ScRh2Si2 (I4/mmm)

This crystal was derived from ScCu2Si2 (I4/mmm) by replacing Cu by Rh.

The geometry is from r2SCAN (our DFT code, 500 eV cutoff) under symmetry constraints. Values from PBEsol (our DFT code) follow a separate relaxation.

Computing times, on virtual CPUs of a shared AMD EPYC server
Method | k-points | One run
r2SCAN (our DFT code) | 9×9×9 | 25 s on 1 CPU
PBEsol (our DFT code) | 9×9×9 | 20 s on 1 CPU
SCAN (VASP) | 9×9×9 | not given
HSE06 (our DFT code) | 7×7×7 | 42 s on 2 CPUs
HISS (our DFT code) | 7×7×7 | 47 s on 2 CPUs
PBEsol+DMFT (w2dynamics) | 12×12×12 | not given
One run is the wall time to compute the 5-atom cell from scratch, at fixed geometry with those k-points, plus any analysis of its bands, orbitals and charges, which differs between methods. DMFT's k-points and times are for primitive cells, which can have fewer atoms, and one run covers its bands and all the iterations of its loop.

The plasma energy is the unscreened one, from the bands' slopes on the Fermi surface, which was sampled on a fine grid of its own, and not on the k-mesh. It is not the plasmon's energy, which is shifted by transitions between bands. Among metals that have been measured, Drude fits to optical data mostly come within 10% of such values for simple and noble metals. They are up to about 40% lower for transition metals and their compounds, and lower still for strongly correlated ones. The mean over directions is a root mean square. The resistivity is only the part that phonons cause in a perfect, ordered crystal, by the Boltzmann equation with harmonic phonons and no thermal expansion. In tests, half of 74 compounds measured 1.1 to 2 times r2SCAN's value, or 1.2 to 2.1 times PBEsol's, in part from their defects. A quarter measured more, carbides often several times as much, and a few about a third less than was computed. The mean over directions is the inverse of the mean conductivity, and is near a polycrystal's value.

The crystal is tetragonal (I4/mmm). Its primitive cell in fractional coordinates:
a, b, c = 3.969, 3.969, 5.633 Å; α, β, γ = 110.63°, 69.37°, 90°
Si 0.3803 0.6197 0.2395
Si 0.6197 0.3803 0.7605
Sc 0 0 0
Rh 0.75 0.75 0.5
Rh 0.25 0.25 0.5

Property | r2SCAN | PBEsol
Formation energy (eV/atom) | −1.097 | −1.079
Volume per atom (Å³) | 15.39 | 15.19
Resistivity from phonons at 300 K (mean over directions), in μΩ cm | 18.1 | 17.0
Drude plasma energy (mean over directions), in eV | 4.38 | 4.37

It has no band gap in r2SCAN, and the states at the Fermi level are mainly Sc d and Rh d. It has none in HSE06 or HISS either. VdW-DF2 in the program VASP disagrees on the volume per atom, giving 16.59 Å³. Dynamical mean-field theory (PBEsol+DMFT in w2dynamics; U = 4.5 eV and J = 0.67 eV on Rh d) describes the paramagnet at 600 K. Such results depend on U and J. The paramagnet is a Fermi liquid. It has a mass enhancement of 1.0 and no large unscreened d moment.

At 0 K, r2SCAN finds no imaginary vibration in a supercell of 320 atoms.